Relaxed structures: TiV2NbO8

Shear strain was applied to TiV2NbO8 between [100] and [001]. The strain is the decrease of the right angle between them, in hundredths of a radian. Indices refer to the conventional cell of the ordered crystal (Immm). Only the atoms relaxed in the strained cells.

TiV2NbO8 (Immm), +0.75% shear strain between [100] and [001], spin-polarized, relaxed in PBEsol (Quantum ESPRESSO):
{"group": "C2/m", "cell": {"a": 8.751, "b": 6.514, "c": 5.864, "beta": 131.64}, "sites": [["Nb", "2b", 0, 0.5, 0], ["O", "4g", 0, 0.1917, 0], ["O", "4h", 0, 0.1979, 0.5], ["O", "4i", 0.1996, 0.5, 0.4504], ["O", "4i", 0.1997, 0.5, 0.9464], ["Ti", "2d", 0, 0.5, 0.5], ["V", "4i", 0, 0, 0.2583]]}

TiV2NbO8 (Immm), +1.5% shear strain between [100] and [001], spin-polarized, relaxed in PBEsol (Quantum ESPRESSO):
{"group": "C2/m", "cell": {"a": 8.719, "b": 6.514, "c": 5.864, "beta": 131.4}, "sites": [["Nb", "2b", 0, 0.5, 0], ["O", "4g", 0, 0.1917, 0], ["O", "4h", 0, 0.1979, 0.5], ["O", "4i", 0.1996, 0.5, 0.4491], ["O", "4i", 0.1997, 0.5, 0.9452], ["Ti", "2d", 0, 0.5, 0.5], ["V", "4i", 0, 0, 0.2583]]}

TiV2NbO8 (Immm), +2.25% shear strain between [100] and [001], spin-polarized, relaxed in PBEsol (Quantum ESPRESSO):
{"group": "C2/m", "cell": {"a": 8.686, "b": 6.514, "c": 5.864, "beta": 131.16}, "sites": [["Nb", "2b", 0, 0.5, 0], ["O", "4g", 0, 0.1917, 0], ["O", "4h", 0, 0.1979, 0.5], ["O", "4i", 0.1996, 0.5, 0.4478], ["O", "4i", 0.1997, 0.5, 0.9439], ["Ti", "2d", 0, 0.5, 0.5], ["V", "4i", 0.0001, 0, 0.2583]]}
